Crystal record: Ga3BNAs3 (Cm)

The starting structure is that of GaAs (F-43m), with 1/4 of the As replaced by N and 1/4 of the Ga replaced by B in one ordered arrangement.

Method
r2SCAN: meta-GGA DFT (our DFT code), gave the structure
PBEsol: plane-wave DFT (our DFT code), relaxed for itself
MACE-MPA-0: machine-learned potential, relaxed for itself

Computing times, on virtual CPUs of a shared AMD EPYC server
Method | k-points | One run
r2SCAN (our DFT code) | 10×10×6 | 3.8 min on 1 CPU
PBEsol (our DFT code) | 10×10×6 | 2.8 min on 1 CPU
v2-sregTM (VASP) | 10×10×6 | not given
r2SCAN+SOC (our DFT code) | 10×10×6 | 2.3 min on 4 CPUs
HSE06 (our DFT code) | 10×10×6 | 91 s on 12 CPUs
MACE-MPA-0 | n/a | under 1 s on 1 CPU
One run is the wall time to compute the 8-atom cell from scratch, at fixed geometry with those k-points, plus any analysis of its bands, orbitals and charges, which differs between methods.

The density of states is a broadened average over interpolated bands, and can be 20% or more from the value at the Fermi level itself.

Properties
Property | r2SCAN | PBEsol | MACE-MPA-0
Formation energy (eV/atom) | −0.142 | −0.070 | −0.064
Volume per atom (Å³) | 17.59 | 17.44 | 18.54
Bulk modulus (GPa) | n/a | 84 | 58
Density of states at E_F (states/eV per atom) | 0.06 | 0.11 | n/a
Shear modulus (GPa) | n/a | 46 | 24
Debye temperature from elasticity (K) | n/a | 369 | 272
Highest phonon at Γ (cm⁻¹) | 800 | 814 | 605

It has no band gap in r2SCAN. It has none in HSE06 either.

Stability
At 0 K, r2SCAN finds no imaginary vibration at the zone centre.

Structure
The crystal is monoclinic (Cm). Its primitive cell in extended XYZ format, in Å:
8
Lattice="6.0219 -1.8423 0.0268 6.0219 1.8423 0.0268 -1.0672 0 6.3372" pbc="T T T"
B 8.577 0 2.006
N 7.789 0 3.319
Ga 11.95 0 0.139
Ga 5.823 0 3.1
Ga 2.159 0 4.429
As 2.243 0 0.682
As 10.717 0 2.116
As 4.483 0 5.06